Monoclinic NaScBi2Sb2 from first principles

NaScBi2Sb2 was built from NaScSb4 (Pm; itself made from CaSb2 by substitution) by replacing 50% of the Sb by Bi in an ordered pattern.

PBE: plane-wave DFT, gave the structure
PET-OMat-S: machine-learned potential, relaxed for itself

Computing times, on virtual CPUs of a shared Intel Xeon (Granite Rapids) server
Method | k-points | One run
PBE | 9×9×5 | 5 min on 1 CPU
r2SCAN | 9×9×5 | 3 min on 1 CPU
PET-OMat-S | n/a | under 1 s on 1 CPU
One run is the wall time to compute the 6-atom cell from scratch, at fixed geometry with those k-points, plus any analysis of its bands, orbitals and charges, which differs between methods.

The relaxed crystal lies within 0.1 Å of the higher symmetry Amm2. In a test of crystals so near a higher symmetry, about one in twenty had stopped over 1 meV per atom short of its minimum. The density of states is a broadened average over interpolated bands, and can be 20% or more from the value at the Fermi level itself.

The crystal is monoclinic, Pm (No. 6), with a = 4.623 Å, b = 4.325 Å, c = 8.781 Å, β = 105.2°. Its sites are Na 1b (0.896, 1/2, 0.295); Sc 1a (0.104, 0, 0.706); Bi 1a (0.739, 0, 0.977), 1a (0.444, 0, 0.391); Sb 1b (0.243, 1/2, 0.987), 1b (0.573, 1/2, 0.644).

At 0 K, PET-OMat-S finds no imaginary vibration in a supercell of 24 atoms.

Property | Method and value
Formation energy (eV/atom) | PBE gives −0.305, PET-OMat-S gives −0.292
Volume per atom (Å³) | PBE gives 28.24, PET-OMat-S gives 28.91
Bulk modulus (GPa) | PET-OMat-S gives 32
Density of states within 0.4 eV of E_F (states/eV per atom) | PBE gives 0.42

It has no band gap in PBE, and the states at the Fermi level are mainly Bi p, Sc d and Sb p.